Relaxed structures: Pb2Sn4S3Se3

In Pb2Sn4S3Se3, one Se atom in 6 (site 1 of 3) was replaced by P, Cl or Bi. All runs used one cell of 24 atoms, in which the atoms and the lattice relaxed.

Pb2Sn4S3Se3 (Pm), relaxed in PBEsol:
{"group": "Pm", "cell": {"a": 7.214, "b": 4.168, "c": 10.215, "beta": 90.03}, "sites": [["Pb", "1a", 0.4959, 0, 0.9933], ["Pb", "1b", 0.0046, 0.5, 0.9966], ["S", "1a", 0.1655, 0, 0.1711], ["S", "1a", 0.8322, 0, 0.8315], ["S", "1b", 0.333, 0.5, 0.8256], ["Se", "1a", 0.4992, 0, 0.5012], ["Se", "1b", 0.6664, 0.5, 0.1694], ["Se", "1b", 0.9998, 0.5, 0.5043], ["Sn", "1a", 0.1685, 0, 0.6716], ["Sn", "1a", 0.8408, 0, 0.3331], ["Sn", "1b", 0.3275, 0.5, 0.3302], ["Sn", "1b", 0.6664, 0.5, 0.672]]}

Pb2Sn4S3Se3 (Pm), relaxed in r2SCAN+rVV10:
{"group": "Pm", "cell": {"a": 7.268, "b": 4.192, "c": 10.417, "beta": 90.17}, "sites": [["Pb", "1a", 0.9975, 0, 0.9894], ["Pb", "1b", 0.4979, 0.5, 0.9885], ["S", "1a", 0.3452, 0, 0.8257], ["S", "1b", 0.1621, 0.5, 0.1841], ["S", "1b", 0.8282, 0.5, 0.8443], ["Se", "1a", 0.0086, 0, 0.5036], ["Se", "1a", 0.6754, 0, 0.1697], ["Se", "1b", 0.4969, 0.5, 0.5114], ["Sn", "1a", 0.3185, 0, 0.3267], ["Sn", "1a", 0.6555, 0, 0.6684], ["Sn", "1b", 0.1707, 0.5, 0.6627], ["Sn", "1b", 0.8434, 0.5, 0.3254]]}

P substituting for Se (site 1 of 3) in Pb2Sn4S3Se3 (Pm), 1 in 6, relaxed in PBEsol:
24
Lattice="0 8.2035 0 -7.1657 4.1018 -0.0066 0.0095 -4.1018 10.2503" pbc="T T T"
Pb -0.045 8.204 0.042
Se -2.387 4.102 1.745
S -5.976 6.151 1.75
P -2.383 8.204 1.761
S -5.976 10.256 1.75
Sn -1.193 1.965 3.336
Sn -1.193 6.238 3.336
Sn -4.71 8.204 3.298
Sn -4.826 4.102 3.401
Se -3.581 2.046 5.133
Se -3.581 6.157 5.133
Se 0.002 0 5.162
Se 0.004 4.102 5.167
Sn -2.349 4.102 6.843
Sn -2.415 0 6.925
Sn -5.964 2.002 6.87
Sn -5.964 6.202 6.87
S -1.191 -2.053 8.521
S -4.764 0 8.463
S -1.191 2.053 8.521
S -4.77 4.102 8.481
Pb -3.567 2.128 10.242
Pb -7.112 4.102 10.192
Pb -3.567 6.076 10.242

P substituting for Se (site 1 of 3) in Pb2Sn4S3Se3 (Pm), 1 in 6, relaxed in r2SCAN+rVV10:
24
Lattice="0 8.2761 0 -7.2087 4.1381 -0.0012 0.0018 -4.1381 10.3076" pbc="T T T"
Pb -0.045 8.276 0.021
Se -2.405 4.138 1.772
S -6.014 6.201 1.783
P -2.395 8.276 1.785
S -6.014 10.352 1.783
Sn -1.203 1.978 3.338
Sn -1.203 6.298 3.338
Sn -4.731 8.276 3.303
Sn -4.861 4.138 3.411
Se 0.002 0 5.189
Se -3.607 2.064 5.181
Se -0.004 4.138 5.238
Se -3.607 6.212 5.181
Sn -2.439 0 6.946
Sn -6.004 2.021 6.895
Sn -2.367 4.138 6.864
Sn -6.004 6.256 6.895
S -4.792 0 8.505
S -1.205 -2.069 8.59
S -1.205 2.069 8.59
S -4.811 4.138 8.57
Pb -7.169 4.138 10.24
Pb -3.594 2.143 10.283
Pb -3.594 6.134 10.283

Cl substituting for Se (site 1 of 3) in Pb2Sn4S3Se3 (Pm), 1 in 6, relaxed in PBEsol:
24
Lattice="0 8.4064 0 -7.2424 4.2032 0.0087 -0.0128 -4.2032 10.1817" pbc="T T T"
Se -2.423 4.203 1.729
Cl -2.425 8.406 1.656
S -6.05 6.309 1.764
S -6.05 10.504 1.764
Sn -1.121 2.153 3.422
Sn -4.873 4.203 3.359
Sn -1.121 6.253 3.422
Sn -4.925 8.406 3.395
Se -3.635 2.109 5.12
Se -3.635 6.298 5.12
Se -7.247 8.406 5.072
Se -7.247 4.203 5.174
Sn -2.407 0 6.828
Sn -6.018 2.156 6.856
Sn -2.458 4.203 6.866
Sn -6.018 6.251 6.856
S -4.847 4.203 8.384
S -1.223 -2.098 8.47
S -4.846 0 8.492
S -1.223 2.098 8.47
Pb -7.193 0 10.11
Pb -3.675 2.052 10.084
Pb -3.675 6.354 10.084
Pb -7.235 4.203 10.167

Bi substituting for Se (site 1 of 3) in Pb2Sn4S3Se3 (Pm), 1 in 6, relaxed in PBEsol:
24
Lattice="0 8.3024 0 -7.2462 4.1512 0.0042 -0.0059 -4.1512 10.3582" pbc="T T T"
Se -2.418 4.151 1.796
S -6.063 6.233 1.842
Bi -2.428 8.302 1.789
S -6.063 10.372 1.842
Sn -1.095 2.125 3.439
Sn -4.885 4.151 3.398
Sn -1.095 6.177 3.439
Sn -4.956 8.302 3.407
Se -3.641 2.092 5.246
Se -7.229 4.151 5.239
Se -3.641 6.21 5.246
Se -0.027 4.151 5.367
Sn -2.436 0 6.901
Sn -6.009 2.083 6.931
Sn -2.445 4.151 6.93
Sn -6.009 6.219 6.931
S -4.816 0 8.461
S -4.868 4.151 8.602
S -1.219 -2.053 8.654
S -1.219 2.053 8.654
Pb -3.641 2.039 10.211
Pb -3.641 6.263 10.211
Pb -7.207 8.302 10.239
Pb -7.233 4.151 10.294

Bi substituting for Se (site 1 of 3) in Pb2Sn4S3Se3 (Pm), 1 in 6, relaxed in r2SCAN+rVV10:
24
Lattice="0 8.3361 0 -7.2663 4.168 0.0096 -0.0135 -4.168 10.5679" pbc="T T T"
Bi -2.433 8.336 1.826
Se -2.411 4.168 1.864
S -6.086 6.267 1.961
S -6.086 10.405 1.961
Sn -4.922 4.168 3.448
Sn -4.966 8.336 3.436
Sn -1.098 2.134 3.458
Sn -1.098 6.202 3.458
Se -3.661 2.101 5.418
Se -7.242 4.168 5.366
Se -3.661 6.235 5.418
Se -0.031 4.168 5.504
Sn -2.473 0 6.996
Sn -6.03 2.086 7.032
Sn -2.458 4.168 7.025
Sn -6.03 6.251 7.032
S -4.824 0 8.642
S -4.875 4.168 8.826
S -1.229 -2.07 8.898
S -1.229 2.07 8.898
Pb -3.645 2.055 10.376
Pb -3.645 6.281 10.376
Pb -7.251 8.336 10.399
Pb -7.269 4.168 10.458
